Relaxed structures: Mg6AlO8

One point defect at a time was put into Mg6AlO8: O vacancy (6-fold site); O vacancy (5-fold site). The perfect cell has 60 atoms. Its lattice was held, and the atoms relaxed.

Mg6AlO8 (Fm-3m), relaxed in r2SCAN:
{"group": "Fm-3m", "cell": {"a": 8.352}, "sites": [["Al", "4a", 0, 0, 0], ["Mg", "24d", 0, 0.25, 0.25], ["O", "8c", 0.25, 0.25, 0.25], ["O", "24e", 0, 0, 0.2284]]}

Mg6AlO8 (Fm-3m), relaxed in PBEsol:
{"group": "Fm-3m", "cell": {"a": 8.371}, "sites": [["Al", "4a", 0, 0, 0], ["Mg", "24d", 0, 0.25, 0.25], ["O", "8c", 0.25, 0.25, 0.25], ["O", "24e", 0, 0, 0.2286]]}

Mg6AlO8 (Fm-3m), relaxed in r2SCAN+rVV10:
{"group": "Fm-3m", "cell": {"a": 8.333}, "sites": [["Al", "4a", 0, 0, 0], ["Mg", "24d", 0, 0.25, 0.25], ["O", "8c", 0.25, 0.25, 0.25], ["O", "24e", 0, 0, 0.2287]]}

A neutral O vacancy (6-fold site) in Mg6AlO8 (Fm-3m), 60-atom cell, relaxed in r2SCAN:
{"group": "P-43m", "cell": {"a": 8.352}, "sites": [["Al", "4e", 0.2515, 0.2515, 0.7485], ["Mg", "6f", 0, 0, 0.2488], ["Mg", "6g", 0.2319, 0.5, 0.5], ["Mg", "12h", 0, 0.2482, 0.5], ["O", "1a", 0, 0, 0], ["O", "3c", 0, 0.5, 0.5], ["O", "3d", 0, 0, 0.5], ["O", "12i", 0.0239, 0.2516, 0.7484], ["O", "12i", 0.2559, 0.2559, 0.5185]]}

A neutral O vacancy (6-fold site) in Mg6AlO8 (Fm-3m), 60-atom cell, relaxed in PBEsol:
{"group": "P-43m", "cell": {"a": 8.371}, "sites": [["Al", "4e", 0.2514, 0.2514, 0.7486], ["Mg", "6f", 0, 0, 0.2488], ["Mg", "6g", 0.2327, 0.5, 0.5], ["Mg", "12h", 0, 0.2483, 0.5], ["O", "1a", 0, 0, 0], ["O", "3c", 0, 0.5, 0.5], ["O", "3d", 0, 0, 0.5], ["O", "12i", 0.0235, 0.2516, 0.7484], ["O", "12i", 0.2558, 0.2558, 0.5183]]}

A neutral O vacancy (6-fold site) in Mg6AlO8 (Fm-3m), 60-atom cell, relaxed in r2SCAN+rVV10:
{"group": "P-43m", "cell": {"a": 8.333}, "sites": [["Al", "4e", 0.2515, 0.2515, 0.7485], ["Mg", "6f", 0, 0, 0.2488], ["Mg", "6g", 0.2322, 0.5, 0.5], ["Mg", "12h", 0, 0.2482, 0.5], ["O", "1a", 0, 0, 0], ["O", "3c", 0, 0.5, 0.5], ["O", "3d", 0, 0, 0.5], ["O", "12i", 0.0235, 0.2516, 0.7484], ["O", "12i", 0.2558, 0.2558, 0.5182]]}

A neutral O vacancy (5-fold site) in Mg6AlO8 (Fm-3m), 60-atom cell, relaxed in r2SCAN:
{"group": "P4mm", "cell": {"a": 8.352, "c": 8.352}, "sites": [["Al", "1a", 0, 0, 0.001], ["Al", "1b", 0.5, 0.5, 0.9735], ["Al", "2c", 0, 0.5, 0.5012], ["Mg", "4d", 0.2501, 0.2501, 0.0008], ["Mg", "4d", 0.2505, 0.2505, 0.5004], ["Mg", "4e", 0, 0.2462, 0.2529], ["Mg", "4e", 0, 0.249, 0.7506], ["Mg", "4f", 0.2279, 0.5, 0.2459], ["Mg", "4f", 0.2487, 0.5, 0.7459], ["O", "1a", 0, 0, 0.2319], ["O", "1a", 0, 0, 0.7733], ["O", "1b", 0.5, 0.5, 0.7604], ["O", "2c", 0, 0.5, 0.2714], ["O", "2c", 0, 0.5, 0.7282], ["O", "4d", 0.2511, 0.2511, 0.7515], ["O", "4d", 0.2542, 0.2542, 0.2508], ["O", "4e", 0, 0.229, 0.0027], ["O", "4e", 0, 0.2712, 0.5002], ["O", "4f", 0.2294, 0.5, 0.4963], ["O", "4f", 0.2806, 0.5, 0.0093]]}

A neutral O vacancy (5-fold site) in Mg6AlO8 (Fm-3m), 60-atom cell, relaxed in PBEsol:
{"group": "P4mm", "cell": {"a": 8.371, "c": 8.371}, "sites": [["Al", "1a", 0, 0, 0.0009], ["Al", "1b", 0.5, 0.5, 0.9738], ["Al", "2c", 0, 0.5, 0.5012], ["Mg", "4d", 0.2499, 0.2499, 0.0008], ["Mg", "4d", 0.2505, 0.2505, 0.5005], ["Mg", "4e", 0, 0.2462, 0.2528], ["Mg", "4e", 0, 0.249, 0.7505], ["Mg", "4f", 0.2284, 0.5, 0.2461], ["Mg", "4f", 0.2487, 0.5, 0.7459], ["O", "1a", 0, 0, 0.2321], ["O", "1a", 0, 0, 0.773], ["O", "1b", 0.5, 0.5, 0.76], ["O", "2c", 0, 0.5, 0.2711], ["O", "2c", 0, 0.5, 0.7285], ["O", "4d", 0.2511, 0.2511, 0.7516], ["O", "4d", 0.2542, 0.2542, 0.2509], ["O", "4e", 0, 0.2292, 0.0027], ["O", "4e", 0, 0.2711, 0.5002], ["O", "4f", 0.2298, 0.5, 0.4962], ["O", "4f", 0.2802, 0.5, 0.0093]]}

A neutral O vacancy (5-fold site) in Mg6AlO8 (Fm-3m), 60-atom cell, relaxed in r2SCAN+rVV10:
{"group": "P4mm", "cell": {"a": 8.333, "c": 8.333}, "sites": [["Al", "1a", 0, 0, 0.001], ["Al", "1b", 0.5, 0.5, 0.9735], ["Al", "2c", 0, 0.5, 0.5012], ["Mg", "4d", 0.25, 0.25, 0.0008], ["Mg", "4d", 0.2505, 0.2505, 0.5005], ["Mg", "4e", 0, 0.2463, 0.2528], ["Mg", "4e", 0, 0.249, 0.7506], ["Mg", "4f", 0.2284, 0.5, 0.246], ["Mg", "4f", 0.2487, 0.5, 0.7461], ["O", "1a", 0, 0, 0.2321], ["O", "1a", 0, 0, 0.7729], ["O", "1b", 0.5, 0.5, 0.7599], ["O", "2c", 0, 0.5, 0.2711], ["O", "2c", 0, 0.5, 0.7285], ["O", "4d", 0.2511, 0.2511, 0.7515], ["O", "4d", 0.2542, 0.2542, 0.2508], ["O", "4e", 0, 0.2293, 0.0027], ["O", "4e", 0, 0.2709, 0.5003], ["O", "4f", 0.2298, 0.5, 0.4963], ["O", "4f", 0.2802, 0.5, 0.0091]]}
